Relaxed structures: La8Ru3Pt2

One point defect at a time was put into La8Ru3Pt2: Pt-on-Ru antisite (6-fold site); La-on-Ru antisite (7-fold site); Pt-on-La antisite (next to 2 Pt and 2 Ru). The perfect cell has 26 atoms. Its lattice was held, and the atoms relaxed.

La8Ru3Pt2 (P-1), relaxed in r2SCAN:
{"group": "P-1", "cell": {"a": 7.089, "b": 7.937, "c": 8.734, "alpha": 117.03, "beta": 110.2, "gamma": 90.0}, "sites": [["La", "2i", 0.0886, 0.1273, 0.7681], ["La", "2i", 0.0888, 0.6404, 0.7678], ["La", "2i", 0.4175, 0.1011, 0.2022], ["La", "2i", 0.4354, 0.6284, 0.2561], ["Pt", "2i", 0.1735, 0.7479, 0.4949], ["Ru", "1a", 0, 0, 0], ["Ru", "2i", 0.4994, 0.6878, 0.9996]]}

La8Ru3Pt2 (P-1), relaxed in PBEsol:
{"group": "P-1", "cell": {"a": 6.984, "b": 7.771, "c": 8.607, "alpha": 63.16, "beta": 70.07, "gamma": 90.0}, "sites": [["La", "2i", 0.0867, 0.1301, 0.2307], ["La", "2i", 0.087, 0.6393, 0.2301], ["La", "2i", 0.4191, 0.1011, 0.7982], ["La", "2i", 0.4462, 0.6341, 0.732], ["Pt", "2i", 0.1735, 0.7489, 0.5014], ["Ru", "1a", 0, 0, 0], ["Ru", "2i", 0.4995, 0.3099, 0.0003]]}

A neutral Pt-on-Ru antisite (6-fold site) in La8Ru3Pt2 (P-1), 26-atom cell, relaxed in r2SCAN:
{"group": "P-1", "cell": {"a": 8.734, "b": 9.153, "c": 10.642, "alpha": 91.54, "beta": 96.25, "gamma": 107.02}, "sites": [["La", "2i", 0.0615, 0.2686, 0.1629], ["La", "2i", 0.1035, 0.8662, 0.2327], ["La", "2i", 0.1618, 0.3933, 0.5203], ["La", "2i", 0.2207, 0.964, 0.6044], ["La", "2i", 0.2691, 0.528, 0.9032], ["La", "2i", 0.3515, 0.1173, 0.9838], ["La", "2i", 0.4071, 0.636, 0.2766], ["La", "2i", 0.444, 0.2394, 0.344], ["Pt", "1a", 0, 0, 0], ["Pt", "2i", 0.0395, 0.5438, 0.2911], ["Pt", "2i", 0.466, 0.9604, 0.2121], ["Ru", "1h", 0.5, 0.5, 0.5], ["Ru", "2i", 0.0919, 0.0916, 0.4002], ["Ru", "2i", 0.4025, 0.3996, 0.0927]]}

A neutral Pt-on-Ru antisite (6-fold site) in La8Ru3Pt2 (P-1), 26-atom cell, relaxed in PBEsol:
{"group": "P-1", "cell": {"a": 8.607, "b": 9.048, "c": 10.448, "alpha": 91.15, "beta": 96.19, "gamma": 107.48}, "sites": [["La", "2i", 0.0633, 0.2685, 0.1647], ["La", "2i", 0.1003, 0.8642, 0.2322], ["La", "2i", 0.163, 0.3927, 0.5229], ["La", "2i", 0.2251, 0.9587, 0.6012], ["La", "2i", 0.2656, 0.5346, 0.9055], ["La", "2i", 0.35, 0.117, 0.9812], ["La", "2i", 0.4104, 0.6376, 0.2768], ["La", "2i", 0.4445, 0.2392, 0.343], ["Pt", "1a", 0, 0, 0], ["Pt", "2i", 0.0425, 0.5429, 0.2922], ["Pt", "2i", 0.463, 0.9613, 0.2111], ["Ru", "1h", 0.5, 0.5, 0.5], ["Ru", "2i", 0.0954, 0.0935, 0.4012], ["Ru", "2i", 0.4032, 0.4005, 0.0948]]}

A neutral La-on-Ru antisite (7-fold site) in La8Ru3Pt2 (P-1), 26-atom cell, relaxed in r2SCAN (doubtful: the result may have an error that comes from the set-up or the analysis):
26
Lattice="7.7798 -3.9683 -0.034 5.0608 3.9683 6.5133 -2.719 -7.9367 6.5473" pbc="T T T"
Pt 3.488 -3.07 1.711
La 1.334 -0.892 2.578
Ru 6.113 -6.03 3.12
La 6.148 -3.209 3.463
La 3.347 -5.015 3.881
La 4.584 0.111 3.968
Pt 9.522 -3.094 4.868
Pt 2.019 -7.473 5.257
La 7.64 1.948 5.82
La 6.498 -5.981 5.902
La -0.537 -5.896 5.927
Ru 5.013 -3.337 6.447
La 2.496 -1.806 6.352
La 7.149 -2.106 6.579
La 3.367 -9.261 7.036
La 10.734 -1.308 7.06
Ru 5.33 -11.003 7.166
La 2.891 -5.43 7.413
Pt 8.399 -7.374 7.926
La 5.115 -0.25 8.913
La 5.735 -4.291 9.24
Ru 3.574 -2.367 9.188
La 6.323 -8.719 9.445
La 9.396 -4.473 9.718
Ru 3.873 -6.731 9.761
La 2.032 -4.056 10.607

A neutral La-on-Ru antisite (7-fold site) in La8Ru3Pt2 (P-1), 26-atom cell, relaxed in PBEsol (doubtful: the result may have an error that comes from the set-up or the analysis):
26
Lattice="7.6795 -3.8855 -0.0077 5.0174 3.8855 6.4495 -2.6622 -7.7709 6.4572" pbc="T T T"
Pt 3.599 -2.886 1.709
La 1.419 -0.886 2.513
Ru 6.019 -5.919 3.184
La 6.234 -3.225 3.535
La 3.341 -4.806 3.834
La 4.688 -0.114 4.103
Pt 9.57 -2.942 4.777
Pt 2.028 -7.248 5.156
La -0.55 -5.767 5.677
La 6.139 -6.023 5.96
La 2.296 -1.71 6.207
Ru 4.993 -3.076 6.471
La 7.273 -2.205 6.631
Ru 5.371 -10.915 7.03
La 3.296 -8.983 7.026
La 10.715 -1.204 7.03
La 2.693 -5.215 7.355
Pt 8.198 -6.95 7.996
La 5.024 -0.365 8.648
Ru 3.476 -2.395 9.031
La 5.7 -4.303 9.099
La 6.223 -8.523 9.333
Ru 3.869 -6.62 9.446
La 9.267 -4.377 9.666
La 1.988 -4.085 10.54
La 4.919 -5.823 12.188

A neutral Pt-on-La antisite (next to 2 Pt and 2 Ru) in La8Ru3Pt2 (P-1), 26-atom cell, relaxed in r2SCAN (doubtful: the result may have an error that comes from the set-up or the analysis):
26
Lattice="7.7798 -3.9683 -0.034 5.0608 3.9683 6.5133 -2.719 -7.9367 6.5473" pbc="T T T"
Ru 7.247 -3.327 0.45
Pt 3.263 -2.948 1.668
La 0.805 -1.081 2.472
Ru 6.528 -7.11 2.668
La 1.418 -4.695 3.332
La 3.949 0.225 3.27
La 5.403 -3.569 3.562
Ru 6.237 -1.295 4.806
Pt 8.387 -3.267 4.914
Pt 1.833 -7.279 4.997
La 6.707 1.193 5.756
La 7.184 -5.998 5.935
La -0.906 -6.291 6.047
Ru 5.922 -3.938 6.384
La 2.823 -9.54 6.685
La 10.204 -1.541 6.74
La 3.005 -5.521 6.947
La 4.083 -1.61 6.909
Pt 7.375 -1.737 7.334
Pt 0.308 -4.429 7.813
La 5.625 -4.485 9.143
La 5.595 -8.98 9.459
Ru 3.453 -6.739 9.607
La 9.349 -3.568 9.687
Ru 3.731 -2.007 9.672
La 1.933 -3.644 10.064

A neutral Pt-on-La antisite (next to 2 Pt and 2 Ru) in La8Ru3Pt2 (P-1), 26-atom cell, relaxed in PBEsol (doubtful: the result may have an error that comes from the set-up or the analysis):
26
Lattice="7.6795 -3.8855 -0.0077 5.0174 3.8855 6.4495 -2.6622 -7.7709 6.4572" pbc="T T T"
Ru 7.181 -3.393 0.382
Pt 3.255 -2.927 1.635
La 0.841 -1.019 2.442
Ru 6.461 -6.848 2.678
La 1.387 -4.589 3.317
La 3.941 0.052 3.293
La 5.335 -3.605 3.497
Ru 6.088 -1.235 4.714
Pt 1.812 -7.158 4.946
Pt 8.198 -3.186 4.887
La 6.616 1.262 5.742
La 7.103 -5.909 5.807
La -0.828 -6.148 6.018
Ru 5.762 -3.795 6.292
La 2.815 -9.377 6.578
La 10.084 -1.555 6.669
La 3.006 -5.407 6.864
La 4.01 -1.58 6.907
Pt 7.256 -1.663 7.214
Pt 0.369 -4.187 7.702
La 5.616 -4.391 9.008
La 5.532 -8.721 9.375
Ru 3.499 -6.489 9.524
La 9.247 -3.572 9.622
Ru 3.867 -1.873 9.641
La 1.962 -3.706 10.033
